Relaxed structures: CdZnS2

In CdZnS2, every S atom was replaced by O or Te. Each began in the structure of CdZnS2, and the atoms and the lattice relaxed within its symmetry.

CdZnS2 (R3m), relaxed in r2SCAN (our DFT code):
{"group": "R3m", "cell": {"a": 3.965, "c": 39.437}, "sites": [["Cd", "3a", 0, 0, 0.0042], ["Cd", "3a", 0, 0, 0.2478], ["S", "3a", 0, 0, 0.0684], ["S", "3a", 0, 0, 0.3117], ["S", "3a", 0, 0, 0.5557], ["S", "3a", 0, 0, 0.8123], ["Zn", "3a", 0, 0, 0.4968], ["Zn", "3a", 0, 0, 0.7532]]}

CdZnS2 (R3m), relaxed in SG4 (VASP):
{"group": "R3m", "cell": {"a": 3.937, "c": 39.151}, "sites": [["Cd", "3a", 0, 0, 0.0043], ["Cd", "3a", 0, 0, 0.2479], ["S", "3a", 0, 0, 0.0685], ["S", "3a", 0, 0, 0.3117], ["S", "3a", 0, 0, 0.5556], ["S", "3a", 0, 0, 0.8123], ["Zn", "3a", 0, 0, 0.4966], ["Zn", "3a", 0, 0, 0.7531]]}

CdZnO2 (R3m), relaxed in r2SCAN (our DFT code):
{"group": "R3m", "cell": {"a": 3.362, "c": 34.038}, "sites": [["Cd", "3a", 0, 0, 0.0058], ["Cd", "3a", 0, 0, 0.2474], ["O", "3a", 0, 0, 0.0702], ["O", "3a", 0, 0, 0.3111], ["O", "3a", 0, 0, 0.5529], ["O", "3a", 0, 0, 0.8119], ["Zn", "3a", 0, 0, 0.4961], ["Zn", "3a", 0, 0, 0.7545]]}

CdZnO2 (R3m), relaxed in PBEsol (our DFT code):
{"group": "R3m", "cell": {"a": 3.354, "c": 33.941}, "sites": [["Cd", "3a", 0, 0, 0.7525], ["Cd", "3a", 0, 0, 0.9942], ["O", "3a", 0, 0, 0.1881], ["O", "3a", 0, 0, 0.447], ["O", "3a", 0, 0, 0.6889], ["O", "3a", 0, 0, 0.9298], ["Zn", "3a", 0, 0, 0.2456], ["Zn", "3a", 0, 0, 0.5039]]}

CdZnTe2 (R3m), relaxed in r2SCAN (our DFT code):
{"group": "R3m", "cell": {"a": 4.47, "c": 44.17}, "sites": [["Cd", "3a", 0, 0, 0.7518], ["Cd", "3a", 0, 0, 0.9967], ["Te", "3a", 0, 0, 0.1876], ["Te", "3a", 0, 0, 0.4428], ["Te", "3a", 0, 0, 0.688], ["Te", "3a", 0, 0, 0.9328], ["Zn", "3a", 0, 0, 0.2477], ["Zn", "3a", 0, 0, 0.5027]]}

CdZnTe2 (R3m), relaxed in SG4 (VASP):
{"group": "R3m", "cell": {"a": 4.428, "c": 43.76}, "sites": [["Cd", "3a", 0, 0, 0.7517], ["Cd", "3a", 0, 0, 0.9966], ["Te", "3a", 0, 0, 0.1876], ["Te", "3a", 0, 0, 0.4428], ["Te", "3a", 0, 0, 0.688], ["Te", "3a", 0, 0, 0.9327], ["Zn", "3a", 0, 0, 0.2478], ["Zn", "3a", 0, 0, 0.5028]]}
